Trigonal Ta2NbHfC2 from first principles

This crystal was derived from Ta2NbAlC2 (P3m1; itself made from Ta3AlC2 by substitution) by replacing Al by Hf.

r2SCAN: meta-GGA DFT (VASP), gave the structure
PBEsol: plane-wave DFT (VASP), relaxed for itself
MACE-MPA-0: machine-learned potential, relaxed for itself
WC: plane-wave DFT with the Wu-Cohen GGA (Quantum ESPRESSO), at the r2SCAN geometry

Computing times, on virtual CPUs of a shared Intel Xeon server
Method | k-points | One run
r2SCAN (VASP) | 13×13×2 | not given
r2SCAN (GPAW) | 13×13×2 | 7.8 min on 8 CPUs
PBEsol (VASP) | 13×13×2 | not given
WC (Quantum ESPRESSO) | 13×13×2 | not given
LAK (VASP) | 13×13×2 | not given
MACE-MPA-0 | n/a | under 1 s on 1 CPU
One run is the wall time to compute the 12-atom cell from scratch, at fixed geometry with those k-points, plus any analysis of its bands, orbitals and charges, which differs between methods.

The formation energy's elemental references include diamond-cubic C. The density of states is a broadened average over interpolated bands, and can be 20% or more from the value at the Fermi level itself.

Method | Formation energy (eV/atom) | Volume per atom (Å³) | Bulk modulus (GPa) | Density of states within 0.4 eV of E_F (states/eV per atom)
r2SCAN | −0.549 | 14.42 | n/a | 0.56
PBEsol | −0.498 | 14.12 | n/a | 0.60
MACE-MPA-0 | −0.465 | 14.39 | 240 | n/a
WC | n/a | n/a | n/a | 0.61

It has no band gap in r2SCAN, and the states at the Fermi level are mainly Ta d and Hf d.

At 0 K, MACE-MPA-0 finds no imaginary vibration in a supercell of 48 atoms.

data_Ta2NbHfC2
_symmetry_space_group_name_H-M 'P3m1'
_symmetry_Int_Tables_number 156
_cell_length_a 3.144
_cell_length_b 3.144
_cell_length_c 20.223
_cell_angle_alpha 90
_cell_angle_beta 90
_cell_angle_gamma 120
loop_
_atom_site_label
_atom_site_fract_x
_atom_site_fract_y
_atom_site_fract_z
C1 0.6667 0.3333 0.4342
C2 0.6667 0.3333 0.0648
C3 0.3333 0.6667 0.5662
C4 0.3333 0.6667 0.935
Hf1 0 0 0.2491
Hf2 0 0 0.7502
Nb1 0.3333 0.6667 0.3754
Nb2 0 0 0.4999
Ta1 0.3333 0.6667 0.1254
Ta2 0.6667 0.3333 0.6251
Ta3 0.6667 0.3333 0.8747
Ta4 0 0 0.9999